Crystal record: FeCoSi (P-62m)

The starting structure is a calculated one from the Open Quantum Materials Database.

How was it computed?
PBEsol: plane-wave DFT (our DFT code), gave the structure
HSE06: hybrid DFT (our DFT code), at the PBEsol geometry
r2SCAN+SOC: meta-GGA DFT (VASP), at the PBEsol geometry

Computing times, on virtual CPUs of a shared AMD EPYC server
Method | k-points | One run
PBEsol (our DFT code) | 7×7×10 | 80 s on 1 CPU
r2SCAN (our DFT code) | 7×7×10 | 90 s on 1 CPU
r2SCAN+SOC (VASP) | 7×7×10 | not given
HSE06 (our DFT code) | 7×7×10 | 99 s on 16 CPUs
HISS (our DFT code) | 7×7×10 | 77 s on 16 CPUs
PBEsol+DMFT (w2dynamics) | 10×6×6 | not given
One run is the wall time to compute the 9-atom cell from scratch, at fixed geometry with those k-points, plus any analysis of its bands, orbitals and charges, which differs between methods. DMFT's k-points and times are for primitive cells, which can have fewer atoms, and one run covers its bands and all the iterations of its loop.

HSE06 tends to make a metal's bands too wide and its moments too large, so a GGA is often nearer to measurement. Bulk FeCoSi was computed with parallel spins. At its relaxed geometry under PBEsol, one antiparallel start ends about 80 meV per magnetic atom higher, and no other order was tried.

What does the calculation predict?
Formation energy (eV/atom): PBEsol gives −0.416
Spin moment per atom (μB): PBEsol gives 0.90, HSE06 gives 1.09, r2SCAN+SOC gives 1.02
Volume per atom (Å³): PBEsol gives 11.12
Bulk modulus (GPa): PBEsol gives 211

It has no band gap in PBEsol, and the states at the Fermi level are mainly Fe d and Co d. It has none in HSE06 or HISS either. r2SCAN in our DFT code disagrees on the formation energy, giving −0.289 eV/atom. Dynamical mean-field theory (PBEsol+DMFT in w2dynamics; U = 7.3 eV and J = 0.88 eV on Co d; U = 6.6 eV and J = 0.82 eV on Fe d) describes the paramagnet at 600 K. Such results depend on U and J. The paramagnet is a metal whose quasiparticles are damped, so its mass enhancement is rough. It has a mass enhancement of 3.0 and unscreened d moments of up to 1.6 μB.

What has been measured?
A sample of this composition has been made, with a cell that fits Pnma (Landrum et al., 1998).

What is known of its stability?
At 0 K, PBEsol finds no imaginary vibration at the zone centre.

Where are the atoms?
The crystal is hexagonal (P-62m). Its primitive cell in extended XYZ format, in Å:
9
Lattice="5.8565 0 0 -2.9282 5.0718 0 0 0 3.3685" pbc="T T T"
Si 0 0 0
Si 0 3.381 1.684
Si 2.928 1.691 1.684
Fe 2.409 0 0
Fe 1.724 2.986 0
Fe -1.205 2.086 0
Co 4.367 0 1.684
Co 0.745 1.29 1.684
Co -2.184 3.782 1.684